Relaxed structures: Ba2Cd2Sb3

One point defect at a time was put into Ba2Cd2Sb3: Cd vacancy (site 2 of 2); Ba vacancy (10-fold site); Ba vacancy (6-fold site). The perfect cell has 28 atoms. Its lattice was held, and the atoms relaxed.

Ba2Cd2Sb3 (C2/m), relaxed in r2SCAN:
{"group": "C2/m", "cell": {"a": 18.276, "b": 4.873, "c": 13.534, "beta": 126.75}, "sites": [["Ba", "4i", 0.1023, 0, 0.4447], ["Ba", "4i", 0.2358, 0, 0.8372], ["Cd", "4i", 0.0412, 0.5, 0.8102], ["Cd", "4i", 0.0907, 0, 0.1529], ["Sb", "4i", 0.0798, 0.5, 0.6247], ["Sb", "4i", 0.1123, 0, 0.9571], ["Sb", "4i", 0.154, 0.5, 0.302]]}

A neutral Cd vacancy (site 2 of 2) in Ba2Cd2Sb3 (C2/m), 28-atom cell, relaxed in r2SCAN:
27
Lattice="-9.1382 -2.4367 -0.0055 0 -9.7468 0 1.0347 2.4367 10.8454" pbc="T T T"
Sb -2.333 -9.689 0.543
Sb -2.371 -4.933 0.534
Cd -8.776 -7.403 1.648
Cd -8.738 -2.344 1.661
Ba -5.567 -9.722 1.758
Ba -5.624 -4.895 1.755
Cd -2.212 -2.442 1.921
Sb -8.742 -4.874 3.236
Sb -8.606 -9.741 3.307
Sb -4.416 -7.299 4.142
Sb -4.418 -2.45 4.07
Ba -1.711 -4.939 4.687
Ba -1.721 0.071 4.666
Ba -6.437 -4.888 6.021
Ba -6.376 -9.738 6.055
Sb -3.68 -7.297 6.828
Sb -3.604 -2.444 6.766
Sb 0.635 0.005 7.526
Sb 0.616 -4.88 7.572
Cd -5.892 -7.309 8.82
Cd -5.855 -2.438 8.768
Ba -2.468 -4.876 9.142
Ba -2.441 0.004 9.123
Cd 0.566 -7.34 9.206
Cd 0.536 -2.411 9.195
Sb -5.752 -4.865 10.366
Sb -5.718 -0.007 10.375

A neutral Cd vacancy (site 2 of 2) in Ba2Cd2Sb3 (C2/m), 28-atom cell, relaxed in PBEsol (doubtful: it relaxed to a cell whose proportions differ from the given one's by over 8%):
27
Lattice="-8.9543 -2.4089 0.0334 0 -9.6356 0 0.9677 2.4089 10.6457" pbc="T T T"
Sb -2.3 -9.552 0.568
Sb -2.343 -4.901 0.555
Ba -5.478 -9.615 1.744
Cd -8.592 -7.299 1.668
Ba -5.535 -4.835 1.747
Cd -8.549 -2.335 1.686
Cd -2.251 -2.413 1.918
Sb -8.593 -4.819 3.246
Sb -8.46 -9.629 3.306
Sb -4.373 -7.222 4.039
Sb -4.411 -2.418 4.005
Ba -1.73 -4.879 4.584
Ba -1.735 0.065 4.569
Ba -6.245 -9.625 6.004
Ba -6.299 -4.837 5.971
Sb -3.58 -7.219 6.71
Sb -3.493 -2.411 6.666
Sb 0.567 -4.825 7.404
Sb 0.59 0.004 7.368
Cd -5.717 -2.412 8.617
Cd -5.764 -7.224 8.67
Cd 0.506 -7.253 9.032
Ba -2.463 -4.823 8.976
Cd 0.476 -2.387 9.021
Ba -2.427 0.008 8.975
Sb -5.671 -4.809 10.205
Sb -5.637 -0.008 10.211

A neutral Ba vacancy (10-fold site) in Ba2Cd2Sb3 (C2/m), 28-atom cell, relaxed in r2SCAN:
27
Lattice="-9.1382 -2.4367 -0.0055 0 -9.7468 0 1.0347 2.4367 10.8454" pbc="T T T"
Sb -2.408 -9.762 0.435
Sb -2.368 -4.861 0.527
Ba -5.611 -9.759 1.748
Cd -8.659 -7.325 1.672
Ba -5.623 -4.861 1.704
Cd -8.745 -2.434 1.711
Cd -2.242 -7.416 2.157
Cd -2.242 -2.341 2.151
Sb -8.731 -4.884 3.235
Sb -8.728 -9.748 3.26
Sb -4.499 -7.253 4.09
Sb -4.489 -2.489 4.093
Ba -1.672 -4.874 4.775
Ba -6.416 -9.755 6.021
Ba -6.519 -4.861 6.009
Sb -3.664 -7.244 6.739
Sb -3.662 -2.504 6.741
Sb 0.638 -4.872 7.6
Sb 0.669 0.009 7.562
Cd -5.828 -7.299 8.755
Cd -5.847 -2.446 8.767
Ba -2.441 -0.017 8.97
Ba -2.45 -4.851 9.114
Cd 0.616 -7.333 9.196
Cd 0.617 -2.402 9.236
Sb -5.707 0.011 10.348
Sb -5.688 -4.883 10.362

A neutral Ba vacancy (10-fold site) in Ba2Cd2Sb3 (C2/m), 28-atom cell, relaxed in PBEsol (doubtful: it relaxed to a cell whose proportions differ from the given one's by over 8%):
27
Lattice="-8.9543 -2.4089 0.0334 0 -9.6356 0 0.9677 2.4089 10.6457" pbc="T T T"
Sb -2.379 -9.649 0.42
Sb -2.326 -4.807 0.537
Ba -5.514 -9.648 1.743
Cd -8.481 -7.24 1.71
Ba -5.521 -4.805 1.704
Cd -8.579 -2.406 1.71
Cd -2.256 -7.335 2.133
Cd -2.254 -2.307 2.131
Sb -8.573 -9.651 3.276
Sb -8.572 -4.813 3.255
Sb -4.483 -7.173 4.023
Sb -4.477 -2.458 4.024
Ba -1.694 -4.817 4.659
Ba -6.265 -9.638 5.975
Ba -6.352 -4.814 5.968
Sb -3.549 -7.187 6.645
Sb -3.562 -2.452 6.644
Sb 0.595 -4.812 7.427
Sb 0.609 0.004 7.365
Cd -5.695 -7.215 8.615
Cd -5.73 -2.421 8.618
Ba -2.432 -0.024 8.846
Cd 0.547 -7.253 8.989
Ba -2.443 -4.79 8.95
Cd 0.558 -2.372 9.046
Sb -5.614 -4.824 10.207
Sb -5.635 0.007 10.186

A neutral Ba vacancy (6-fold site) in Ba2Cd2Sb3 (C2/m), 28-atom cell, relaxed in r2SCAN:
27
Lattice="-9.1382 -2.4367 -0.0055 0 -9.7468 0 1.0347 2.4367 10.8454" pbc="T T T"
Sb -2.409 -9.772 0.47
Sb -2.377 -4.874 0.52
Cd -8.731 -7.329 1.636
Cd -8.716 -2.423 1.554
Ba -5.611 -9.779 1.707
Ba -5.625 -4.837 1.674
Cd -2.207 -7.351 2.039
Cd -2.253 -2.418 2.033
Sb -8.72 -4.855 3.248
Sb -8.686 -9.771 3.29
Sb -4.437 -7.281 4.08
Sb -4.446 -2.467 4.1
Ba -1.667 -4.877 4.778
Ba -1.653 0.002 4.913
Ba -6.41 -9.753 6.098
Ba -6.454 -4.861 6.06
Sb -3.658 -7.337 6.77
Sb -3.616 -2.402 6.776
Sb 0.607 -4.868 7.595
Sb 0.622 0.015 7.614
Cd -5.866 -7.307 8.791
Cd -5.861 -2.437 8.763
Ba -2.475 -4.879 9.134
Cd 0.574 -7.342 9.222
Cd 0.471 -2.38 9.161
Sb -5.656 0.006 10.293
Sb -5.725 -4.876 10.357

A neutral Ba vacancy (6-fold site) in Ba2Cd2Sb3 (C2/m), 28-atom cell, relaxed in PBEsol (doubtful: it relaxed to a cell whose proportions differ from the given one's by over 8%):
27
Lattice="-8.9543 -2.4089 0.0334 0 -9.6356 0 0.9677 2.4089 10.6457" pbc="T T T"
Sb -2.385 -9.677 0.448
Sb -2.37 -4.8 0.491
Cd -8.575 -7.243 1.648
Cd -8.536 -2.399 1.561
Ba -5.511 -9.655 1.718
Ba -5.528 -4.797 1.693
Cd -2.237 -7.261 2.002
Cd -2.279 -2.394 2.028
Sb -8.565 -4.802 3.248
Sb -8.539 -9.658 3.275
Sb -4.415 -7.197 4.031
Sb -4.43 -2.439 4.051
Ba -1.687 -4.824 4.676
Ba -1.672 0.003 4.76
Ba -6.286 -9.641 6.04
Ba -6.315 -4.806 6.019
Sb -3.542 -7.296 6.694
Sb -3.506 -2.337 6.697
Sb 0.566 -4.815 7.433
Sb 0.564 0.02 7.45
Cd -5.729 -7.227 8.645
Cd -5.736 -2.408 8.616
Ba -2.465 -4.823 8.972
Cd 0.442 -2.36 8.989
Cd 0.555 -7.247 9.056
Sb -5.529 0.002 10.141
Sb -5.649 -4.819 10.195
